Bi2TeS3 (P1)

Bi2TeS3 was built from BiSe2 (P-1) by replacing Se by S, then replacing 25% of the S by Te in an ordered pattern.

How was it computed?
We optimised the atoms and lattice with plane-wave PBEsol in our DFT code. We then ran G0W0@HSE06 (VASP) and the hybrid HISS+SOC (our DFT code) on the result.

Computing times, on virtual CPUs of a shared AMD EPYC server
Method | k-points | One run
PBEsol (our DFT code) | 4×5×4 | 2.1 min on 1 CPU
r2SCAN (our DFT code) | 4×5×4 | 1.7 min on 1 CPU
TASK (VASP) | 4×5×4 | not given
HSE06 (our DFT code) | 3×3×2 | 59 s on 2 CPUs
HISS+SOC (our DFT code) | 3×3×2 | 5.6 min on 6 CPUs
G0W0@HSE06 (VASP) | 2×2×2 | not given
evGW@r2SCAN (VASP) | 2×2×2 | not given
One run is the wall time to compute the 12-atom cell from scratch, at fixed geometry with those k-points, plus any analysis of its bands, orbitals and charges, which differs between methods.

The G0W0@HSE06 k-mesh misses a band edge, which was reached by a step of 0.12 eV along the PBEsol bands. The formation energy's elemental references include the S8 molecule. HISS is a doubly range-separated hybrid on PBE, with exact exchange only at middle range.

Where are the atoms?
The crystal is triclinic (P1). Its primitive cell in extended XYZ format, in Å:
12
Lattice="-3.9219 -5.7883 0.0244 4.2994 -5.7491 0.1353 -2.0462 3.0756 7.1983" pbc="T T T"
S 0.202 -8.456 3.198
S 0.092 -2.694 3.152
S -1.893 0.223 4.067
S 0 -1.819 6.899
S -4.095 -1.769 6.893
S -1.671 -6.748 0.515
Te -1.724 -5.455 4.5
Te 2.409 -7.248 0.337
Bi 0.131 -0.236 2.231
Bi 0.322 -5.988 2.328
Bi -1.991 -2.233 4.967
Bi -1.794 -8.348 5.062

What does the calculation predict?
Property | Method and value
Band gap (eV) | PBEsol gives 0.51, G0W0@HSE06 gives 1.22, HISS+SOC gives 0.69
Formation energy (eV/atom) | PBEsol gives −0.228
Volume per atom (Å³) | PBEsol gives 28.73
Bulk modulus (GPa) | PBEsol gives 21

In PBEsol the gap is indirect; the valence edge is mainly Te p and S p. evGW@r2SCAN tends to overestimate gaps. The self-consistent evGW@r2SCAN in the program VASP gives a band gap of 1.22 eV. r2SCAN in our DFT code disagrees on the volume per atom, giving 30.86 Å³. Local-orbital LDA in the program CP2K has no result, as its relaxation didn't settle in 14 steps.

What is known of its stability?
At 0 K, PBEsol finds no imaginary vibration at the zone centre.